Relaxed structures: Nb3Si

In Nb3Si, a fraction x of the Si atoms was replaced by Pb. Every composition used one cell of 8 atoms with 2 of these sites, and the atoms and the lattice relaxed.

Nb3Si (Pm-3n), relaxed in r2SCAN (VASP):
{"group": "Pm-3n", "cell": {"a": 5.126}, "sites": [["Nb", "6c", 0, 0.5, 0.25], ["Si", "2a", 0, 0, 0]]}

Nb6PbSi (Pm-3), relaxed in LDA (Quantum ESPRESSO):
{"group": "Pm-3", "cell": {"a": 5.158}, "sites": [["Nb", "6f", 0, 0.5, 0.2392], ["Pb", "1b", 0.5, 0.5, 0.5], ["Si", "1a", 0, 0, 0]]}

Nb6PbSi (Pm-3), relaxed in r2SCAN (VASP):
{"group": "Pm-3", "cell": {"a": 5.256}, "sites": [["Nb", "6f", 0, 0.5, 0.2403], ["Pb", "1b", 0.5, 0.5, 0.5], ["Si", "1a", 0, 0, 0]]}

Nb6PbSi (Pm-3), relaxed in PBE (CP2K):
{"group": "Pm-3", "cell": {"a": 5.252}, "sites": [["Nb", "6f", 0, 0.5, 0.2386], ["Pb", "1b", 0.5, 0.5, 0.5], ["Si", "1a", 0, 0, 0]]}

Nb3Pb (Pm-3n), relaxed in r2SCAN (VASP):
{"group": "Pm-3n", "cell": {"a": 5.373}, "sites": [["Nb", "6c", 0, 0.5, 0.25], ["Pb", "2a", 0, 0, 0]]}
